Relaxed structures: HfZrTi2O8

A uniaxial stress strained HfZrTi2O8 along [001]. Positive strain is tensile. Indices refer to the conventional cell of the ordered crystal (C222). On the tetragonal axes of the simpler crystal in which Zr and Hf aren't told apart, [001] is of the type <110>. The atoms and the rest of the lattice relaxed, so that the only stress is the imposed one.

HfZrTi2O8 (C222), relaxed in PBEsol (VASP):
{"group": "C222", "cell": {"a": 5.491, "b": 10.084, "c": 5.492}, "sites": [["Hf", "2d", 0, 0, 0.5], ["O", "4g", 0, 0.2858, 0], ["O", "4h", 0, 0.2125, 0.5], ["O", "8l", 0.2493, 0.055, 0.7486], ["Ti", "4k", 0.25, 0.25, 0.7496], ["Zr", "2b", 0, 0.5, 0]]}

HfZrTi2O8 (C222), -1.6% uniaxial strain along [001], relaxed in PBEsol (VASP):
{"group": "C222", "cell": {"a": 5.534, "b": 10.141, "c": 5.404}, "sites": [["Hf", "2d", 0, 0, 0.5], ["O", "4g", 0, 0.2865, 0], ["O", "4h", 0, 0.2118, 0.5], ["O", "8l", 0.2492, 0.0557, 0.7487], ["Ti", "4k", 0.25, 0.25, 0.7496], ["Zr", "2b", 0, 0.5, 0]]}

HfZrTi2O8 (C222), -0.8% uniaxial strain along [001], relaxed in PBEsol (VASP):
{"group": "C222", "cell": {"a": 5.513, "b": 10.112, "c": 5.448}, "sites": [["Hf", "2b", 0, 0.5, 0], ["O", "4g", 0, 0.2879, 0], ["O", "4h", 0, 0.2139, 0.5], ["O", "8l", 0.2493, 0.4447, 0.7514], ["Ti", "4k", 0.25, 0.25, 0.7504], ["Zr", "2d", 0, 0, 0.5]]}

HfZrTi2O8 (C222), +0.8% uniaxial strain along [001], relaxed in PBEsol (VASP):
{"group": "C222", "cell": {"a": 5.469, "b": 10.057, "c": 5.536}, "sites": [["Hf", "2d", 0, 0, 0.5], ["O", "4g", 0, 0.2855, 0], ["O", "4h", 0, 0.2128, 0.5], ["O", "8l", 0.2494, 0.0546, 0.7485], ["Ti", "4k", 0.25, 0.25, 0.7496], ["Zr", "2b", 0, 0.5, 0]]}

HfZrTi2O8 (C222), +1.6% uniaxial strain along [001], relaxed in PBEsol (VASP):
{"group": "C222", "cell": {"a": 5.448, "b": 10.029, "c": 5.58}, "sites": [["Hf", "2b", 0, 0.5, 0], ["O", "4g", 0, 0.2869, 0], ["O", "4h", 0, 0.2149, 0.5], ["O", "8l", 0.2494, 0.4458, 0.7515], ["Ti", "4k", 0.25, 0.25, 0.7505], ["Zr", "2d", 0, 0, 0.5]]}

HfZrTi2O8 (C222), +1.6% uniaxial strain along [001], other dimensions held, relaxed in PBEsol (VASP):
{"group": "C222", "cell": {"a": 5.491, "b": 10.084, "c": 5.58}, "sites": [["Hf", "2d", 0, 0, 0.5], ["O", "4g", 0, 0.2859, 0], ["O", "4h", 0, 0.2124, 0.5], ["O", "8l", 0.2493, 0.0546, 0.7485], ["Ti", "4k", 0.25, 0.25, 0.7495], ["Zr", "2b", 0, 0.5, 0]]}
